Trigonal PdPtZn2O4 from first principles

PdPtZn2O4 was derived from PdCoO2 (R-3m) by replacing Co by Zn, then making a 1 + 1 superlattice of Pd and Pt (0001) planes.

The geometry is from r2SCAN (VASP, 520 eV cutoff) under symmetry constraints. Values from PBEsol (VASP) and the machine-learned potential MACE-MPA-0 follow a separate relaxation.

Computing times, on virtual CPUs of a shared Intel Xeon server
Method | k-points | One run
r2SCAN (VASP) | 15×15×15 | not given
PBEsol (VASP) | 15×15×15 | not given
MS-B86bl (VASP) | 15×15×15 | not given
MACE-MPA-0 | n/a | under 1 s on 1 CPU
PBEsol+DMFT (w2dynamics) | 14×14×14 | 10 min on 8 CPUs
One run is the wall time to compute the 8-atom cell from scratch, at fixed geometry with those k-points, plus any analysis of its bands, orbitals and charges, which differs between methods. DMFT's k-points and times are for primitive cells, which can have fewer atoms, and one run covers its bands and all the iterations of its loop.

The density of states is a broadened average over interpolated bands, and can be 20% or more from the value at the Fermi level itself. The k-mesh alone can make changes of about 3% in the density of states, so its trend here is hardly resolved.

Formation energy (eV/atom): r2SCAN gives −0.929, PBEsol gives −0.827, MACE-MPA-0 gives −0.897
Volume per atom (Å³): r2SCAN gives 11.49, PBEsol gives 11.35, MACE-MPA-0 gives 12.06
Bulk modulus (GPa): MACE-MPA-0 gives 122
Density of states within 0.4 eV of E_F (states/eV per atom): r2SCAN gives 0.60, PBEsol gives 0.61

It has no band gap in r2SCAN, and the states at the Fermi level are mainly O p, Pt d and Pd d. Dynamical mean-field theory (PBEsol+DMFT in w2dynamics; U = 5.2 eV and J = 0.7 eV on Pd d; a static U of 8 eV on O p) describes the paramagnet at 600 K. Such results depend on U and J, and some true Mott insulators stay metals. The paramagnet is a Fermi liquid. It has a mass enhancement of 1.0 and no large unscreened d moment.

At 0 K, MACE-MPA-0 finds no imaginary vibration in a supercell of 32 atoms.

The crystal is trigonal (R-3m). Its primitive cell in extended XYZ format, in Å:
8
Lattice="2.9542 0 0 -1.4771 2.5584 0 0 -1.7056 12.1666" pbc="T T T"
O 1.477 0.853 4.966
O 0 0 11.065
O 1.477 0.853 1.117
O 0 0 7.185
Zn 1.477 0.853 12.133
Zn 1.477 -0.853 6.117
Pt 1.477 0.853 3.042
Pd 0 0 9.125